LuCr4Si2 (Pnnm)

The starting structure is that of LuFe4Ge2 (Pnnm), with Fe replaced by Cr, and Ge replaced by Si.

Method
VASP relaxed the atoms and the lattice in PBE, with PBE PAW potentials (Si, Cr_pv, Lu_3), a 520 eV cutoff, Gaussian smearing of 0.1 eV and 4×4×7 k-points along the computed cell's own vectors. The spins are collinear and spin–orbit coupling is left out, so no moment has an orbital part. An atom's moment is the part within a sphere round it, so the atoms' moments needn't add up to the cell's. In a test, a search of spin orders like the one below ended with antiparallel spins for three in four known antiferromagnets, and with parallel ones for seven in eight ferromagnets.

Computing times, on virtual CPUs of a shared server
Method | k-points | Work | Runs | Total CPU time
PBE (VASP) | 4×4×7 | 1 cell of 14 atoms, relaxed | 6 | 8.3 h
A total includes any relaxation, mostly from another method's geometry, and further runs for band edges, spin states, other properties or references, whose cells and meshes can differ.

The PBE formation energy is against the pure elements, each relaxed by the same method, and has no fitted corrections. In a test on known compounds, such values lay typically 0.05 eV per atom from measured enthalpies, and over 0.18 in one case of ten. It doesn't show whether the crystal is stable against other compounds.

Structure
The crystal is orthorhombic (Pnnm). Its 14-atom cell in extended XYZ format, in Å:
14
Lattice="6.5299 0 0 0 7.5478 0 0 0 4.011" pbc="T T T"
Si 1.62 2.421 2.005
Si 4.91 5.127 2.005
Si 1.645 6.195 0
Si 4.885 1.353 0
Cr 5.595 2.778 2.005
Cr 0.935 4.77 2.005
Cr 4.2 6.552 0
Cr 2.33 0.996 0
Cr 3.619 1.111 2.005
Cr 2.91 6.436 2.005
Cr 6.175 4.885 0
Cr 0.355 2.662 0
Lu 3.265 3.774 0
Lu 0 0 2.005

Spin moments in μB, in the same order of atoms:
PBE: 0.00 0.00 0.00 0.00 0.00 0.00 0.00 0.00 0.00 0.00 0.00 0.00 0.00 0.00

Results
Net spin moment of the 14-atom cell: PBE gives 0.00 μB
Formation energy: PBE gives −0.338 eV/atom
Volume: PBE gives 14.12 Å³ per atom

In PBE the state given has no atom with a moment of 0.1 μB or more, and no gap or one of under 0.1 eV. Its spins started with sizes of 3 μB on Cr. The crystal was first relaxed from a start with parallel spins, and two other patterns of signs were then tried at that geometry. The first state is the one given. The nearest other had antiparallel spins that cancel, and lay within 1 meV per atom of Cr of it, above or below. So small a difference leaves the true order open. The relaxation kept the symmetry of the atoms and their starting spins. Any distortions of under 0.02 Å were then averaged out.